Computed properties of TeMoSe6 (Pmm2)

This crystal was modelled from WMoO6 (Pmm2; itself made from WO3 by substitution) by replacing W by Te, then replacing O by Se.

VASP relaxed the cell in PBE, with PBE PAW potentials (Se, Mo_sv, Te), a 520 eV cutoff, Gaussian smearing of 0.1 eV. A copy was also relaxed with the machine-learned potential PET-MAD-S 1.6.

Computing times, on virtual CPUs of a shared server
Method | k-points | One run
PBE (VASP) | 8×4×8 | 2.7 min on 4 CPUs
r2SCAN (VASP) | 8×4×8 | 4.3 min on 8 CPUs
PET-MAD-S 1.6 | n/a | under 1 s on 1 CPU
One run is the wall time to compute the 8-atom cell from scratch, at fixed geometry with those k-points, plus any analysis of its bands, orbitals and charges, which differs between methods.

An atom moved by 1.7 Å as the cell relaxed, so its bonds may not be those that it was built with. The cell's proportions changed by 43% as it relaxed. A machine-learned potential finds that this structure, once disturbed, distorts and gains at least 168 meV per atom. The density of states is a broadened average over interpolated bands, and can be 20% or more from the value at the Fermi level itself.

The crystal is orthorhombic (Pmm2). Its primitive cell in JSON:
{"lattice_angstrom": [[4.4727, 0.0, 0.0], [0.0, 9.7222, 0.0], [0.0, 0.0, 6.5383]], "species": ["Se", "Se", "Se", "Se", "Se", "Se", "Mo", "Te"], "fractional": [[0.5, 0.0, 0.261], [0.5, 0.5, 0.0313], [0.0, 0.5, 0.5162], [0.0, 0.0, 0.4534], [0.0, 0.2694, 0.0087], [0.0, 0.7306, 0.0087], [0.0, 0.5, 0.8584], [0.0, 0.0, 0.8623]]}

Property | PBE | PET-MAD-S 1.6
Formation energy (eV/atom) | 0.170 | n/a
Volume per atom (Å³) | 35.54 | 33.64
Density of states at E_F (states/eV per atom) | 0.64 | n/a
Highest phonon at Γ (cm⁻¹) | n/a | 402

It has no band gap in PBE, and the states at the Fermi level are mainly Se p.

At 0 K, local-orbital PBE in the program CP2K finds it unstable, with imaginary vibration at the zone centre (down to 109i cm⁻¹). In PBE it is unstable against its elements.